Relaxed structures: TiNbO4

In TiNbO4, one Ti atom in 5 was replaced by Zr or Hf. All runs used one cell of 30 atoms, in which the atoms and the lattice relaxed.

Zr substituting for Ti in TiNbO4 (I-4m2), 1 in 5, spin-polarized, relaxed in PBEsol:
{"group": "I-4", "cell": {"a": 8.758, "c": 9.73}, "sites": [["Nb", "2a", 0, 0, 0], ["Nb", "8g", 0.1026, 0.7017, 0.4954], ["O", "4e", 0, 0, 0.2078], ["O", "4f", 0, 0.5, 0.5299], ["O", "8g", 0.0973, 0.1993, 0.4584], ["O", "8g", 0.1023, 0.7042, 0.7019], ["O", "8g", 0.103, 0.7017, 0.2878], ["O", "8g", 0.1049, 0.1961, 0.0431], ["Ti", "8g", 0.0943, 0.2011, 0.2509], ["Zr", "2d", 0, 0.5, 0.75]]}

Hf substituting for Ti in TiNbO4 (I-4m2), 1 in 5, spin-polarized, relaxed in PBEsol:
{"group": "I-4", "cell": {"a": 8.757, "c": 9.713}, "sites": [["Hf", "2d", 0, 0.5, 0.75], ["Nb", "2a", 0, 0, 0], ["Nb", "8g", 0.1025, 0.7019, 0.4953], ["O", "4e", 0, 0, 0.2081], ["O", "4f", 0, 0.5, 0.5318], ["O", "8g", 0.0979, 0.1993, 0.4586], ["O", "8g", 0.102, 0.7034, 0.7029], ["O", "8g", 0.1024, 0.7012, 0.2881], ["O", "8g", 0.1044, 0.1964, 0.0428], ["Ti", "8g", 0.0951, 0.2006, 0.2508]]}
